Crystal record: YSc4N5 (I4/mmm)

The starting structure is that of ScN (Fm-3m), with 1/5 of the Sc replaced by Y in one ordered arrangement.

The geometry is from PBEsol (Quantum ESPRESSO, 40 Ry cutoff) under symmetry constraints. Values from the machine-learned potential PET-OMAD-S follow a separate relaxation.

Computing times, on virtual CPUs of a shared server
Method | k-points | One run
PBEsol (Quantum ESPRESSO) | 10×10×10 | 86 s on 8 CPUs
PET-OMAD-S | n/a | under 1 s on 1 CPU
One run is the wall time to compute the 10-atom cell from scratch, at fixed geometry with those k-points, plus any analysis of its bands, orbitals and charges, which differs between methods.

The density of states is a broadened average over interpolated bands, and can be 20% or more from the value at the Fermi level itself.

The crystal is tetragonal (I4/mmm). Its primitive cell in extended XYZ format, in Å:
10
Lattice="0 -3.2286 0 -3.2286 0 0 1.6143 -1.6143 -11.3547" pbc="T T T"
N 0 -3.229 -4.566
N -1.614 -1.614 -2.385
N 0 0 0
N 0 -3.229 -8.97
N -1.614 -1.614 -6.789
Sc 0 -3.229 -6.781
Sc -1.614 -1.614 -4.574
Sc 0 -3.229 -2.375
Sc -1.614 -1.614 -8.98
Y -1.614 -1.614 0

Formation energy (eV/atom): PBEsol gives −2.011, PET-OMAD-S gives −2.011
Volume per atom (Å³): PBEsol gives 11.84, PET-OMAD-S gives 11.84
Bulk modulus (GPa): PET-OMAD-S gives 191
Density of states at E_F (states/eV per atom): PBEsol gives 0.03

It has no band gap in PBEsol, and the states at the Fermi level are mainly N p and Sc d.

At 0 K, PET-OMAD-S finds no imaginary vibration in a supercell of 40 atoms.